Relaxed structures: ZrTa2C3

In ZrTa2C3, every Ta atom was replaced by Ti or Hf. Each began in the structure of ZrTa2C3, and the atoms and the lattice relaxed within its symmetry.

ZrTi2C3 (Immm), relaxed in PBEsol (VASP):
{"group": "Immm", "cell": {"a": 3.134, "b": 4.447, "c": 9.389}, "sites": [["C", "2b", 0, 0.5, 0.5], ["C", "4j", 0, 0.5, 0.1751], ["Ti", "4i", 0, 0, 0.1671], ["Zr", "2c", 0, 0, 0.5]]}

ZrHf2C3 (Immm), held on the lattice of ZrTa2C3, relaxed in PBEsol (VASP):
{"group": "Immm", "cell": {"a": 3.185, "b": 4.515, "c": 9.573}, "sites": [["C", "2b", 0, 0.5, 0.5], ["C", "4j", 0, 0.5, 0.1684], ["Hf", "4i", 0, 0, 0.1666], ["Zr", "2c", 0, 0, 0.5]]}

ZrHf2C3 (Immm), held on the lattice of ZrTa2C3, relaxed in PBE (GPAW):
{"group": "Immm", "cell": {"a": 3.209, "b": 4.548, "c": 9.643}, "sites": [["C", "2b", 0, 0.5, 0.5], ["C", "4j", 0, 0.5, 0.1676], ["Hf", "4i", 0, 0, 0.1666], ["Zr", "2c", 0, 0, 0.5]]}
